Relaxed structures: PbGe7

Hydrostatic pressure was applied to PbGe7. The atoms and the lattice relaxed at each pressure.

PbGe7 (P3m1), at 1 GPa, relaxed in PBEsol:
{"group": "P3m1", "cell": {"a": 4.076, "c": 13.585}, "sites": [["Ge", "1a", 0, 0, 0.4131], ["Ge", "1a", 0, 0, 0.593], ["Ge", "1a", 0, 0, 0.8904], ["Ge", "1b", "1/3", "2/3", 0.1754], ["Ge", "1b", "1/3", "2/3", 0.3557], ["Ge", "1c", "2/3", "1/3", 0.6505], ["Ge", "1c", "2/3", "1/3", 0.833], ["Pb", "1a", 0, 0, 0.0889]]}

PbGe7 (P3m1), at 2 GPa, relaxed in PBEsol:
{"group": "P3m1", "cell": {"a": 4.053, "c": 13.521}, "sites": [["Ge", "1a", 0, 0, 0.4132], ["Ge", "1a", 0, 0, 0.5931], ["Ge", "1a", 0, 0, 0.8903], ["Ge", "1b", "1/3", "2/3", 0.1756], ["Ge", "1b", "1/3", "2/3", 0.3558], ["Ge", "1c", "2/3", "1/3", 0.6506], ["Ge", "1c", "2/3", "1/3", 0.8329], ["Pb", "1a", 0, 0, 0.0886]]}

PbGe7 (P3m1), at 3 GPa, relaxed in PBEsol:
{"group": "P3m1", "cell": {"a": 4.033, "c": 13.462}, "sites": [["Ge", "1a", 0, 0, 0.4133], ["Ge", "1a", 0, 0, 0.5933], ["Ge", "1a", 0, 0, 0.8902], ["Ge", "1b", "1/3", "2/3", 0.1757], ["Ge", "1b", "1/3", "2/3", 0.3558], ["Ge", "1c", "2/3", "1/3", 0.6506], ["Ge", "1c", "2/3", "1/3", 0.8329], ["Pb", "1a", 0, 0, 0.0883]]}

PbGe7 (P3m1), at 4 GPa, relaxed in PBEsol:
{"group": "P3m1", "cell": {"a": 4.014, "c": 13.407}, "sites": [["Ge", "1a", 0, 0, 0.4134], ["Ge", "1a", 0, 0, 0.5934], ["Ge", "1a", 0, 0, 0.8901], ["Ge", "1b", "1/3", "2/3", 0.1758], ["Ge", "1b", "1/3", "2/3", 0.3558], ["Ge", "1c", "2/3", "1/3", 0.6506], ["Ge", "1c", "2/3", "1/3", 0.8328], ["Pb", "1a", 0, 0, 0.088]]}
